Relaxed structures: MgSnP2

One point defect at a time was put into MgSnP2: P vacancy; Mg-on-Sn antisite. The perfect cell has 32 atoms. Its lattice was held, and the atoms relaxed.

A neutral P vacancy in MgSnP2 (I-42d), 32-atom cell, spin-polarized, relaxed in PBE (VASP):
{"group": "C2", "cell": {"a": 11.871, "b": 11.871, "c": 13.029, "beta": 117.1}, "sites": [["Mg", "4c", 0.061, 0.0643, 0.3706], ["Mg", "4c", 0.0621, 0.3151, 0.8744], ["Mg", "4c", 0.0654, 0.818, 0.8743], ["Mg", "4c", 0.0747, 0.5447, 0.3604], ["P", "2a", 0, 0.4412, 0], ["P", "2a", 0, 0.9401, 0], ["P", "2b", 0, 0.1883, 0.5], ["P", "4c", 0.1252, 0.6924, 0.2492], ["P", "4c", 0.1273, 0.9379, 0.7463], ["P", "4c", 0.1282, 0.1927, 0.2519], ["P", "4c", 0.1295, 0.4405, 0.7499], ["P", "4c", 0.2423, 0.9329, 0.4983], ["P", "4c", 0.2499, 0.1888, 0.9997], ["Sn", "4c", 0.1644, 0.7983, 0.6117], ["Sn", "4c", 0.184, 0.0677, 0.1248], ["Sn", "4c", 0.186, 0.3142, 0.6221], ["Sn", "4c", 0.1891, 0.5633, 0.1262]]}

A neutral Mg-on-Sn antisite in MgSnP2 (I-42d), 32-atom cell, relaxed in PBE (VASP):
{"group": "I-4", "cell": {"a": 8.394, "c": 23.198}, "sites": [["Mg", "2d", 0, 0.5, 0.75], ["Mg", "4e", 0, 0, 0.2513], ["Mg", "4f", 0, 0.5, 0.5035], ["Mg", "8g", 0.2468, 0.7513, 0.3747], ["P", "8g", 0.0006, 0.2529, 0.4396], ["P", "8g", 0.0013, 0.7483, 0.6861], ["P", "8g", 0.0015, 0.7489, 0.1876], ["P", "8g", 0.0022, 0.2463, 0.9361], ["Sn", "2a", 0, 0, 0], ["Sn", "2b", 0, 0, 0.5], ["Sn", "2c", 0, 0.5, 0.25], ["Sn", "8g", 0.2455, 0.2474, 0.3745]]}
